Crystal record: InBaF3 (Pm-3m)

InBaF3 was built from LiBaF3 (Pm-3m) by replacing Li by In.

Method
We optimised the atoms and lattice with plane-wave PBE in VASP, keeping the symmetry. For comparison we relaxed it with the machine-learned potential SevenNet-0.

Computing times, on virtual CPUs of a shared server
Method | k-points | Work | Runs | Total CPU time
PBE (VASP) | 9×9×9 | 5 cells of 5 atoms, relaxed, some with phonons | 31 | 54 min
SevenNet-0 | n/a | 5 cells of 5 atoms, relaxed, some with phonons and elastic constants | 37 | under 20 s
This crystal was computed as one of a series. A total includes any relaxation, mostly from another method's geometry, and further runs for band edges, spin states, other properties or references, whose cells and meshes can differ.

A machine-learned potential finds that this structure, once disturbed, distorts and gains at least 406 meV per atom.

Structure
{"space_group": "Pm-3m (No. 221)", "abc_angstrom": [4.786, 4.786, 4.786], "angles": [90, 90, 90], "sites": [["In", "1b", 0.5, 0.5, 0.5], ["F", "3c", 0, 0.5, 0.5], ["Ba", "1a", 0, 0, 0]]}

In has 6 F at 2.39 Å.

Properties
Property | Method and value
Formation energy (eV/atom) | PBE gives −2.476, SevenNet-0 gives −2.445
Volume per atom (Å³) | PBE gives 21.93, SevenNet-0 gives 22.33
Highest TO phonon at Γ (cm⁻¹) | PBE gives 192, SevenNet-0 gives 111

It has no band gap in PBE.

Stability
At 0 K, PBE finds it unstable, with imaginary vibration at the zone centre (down to 202i cm⁻¹).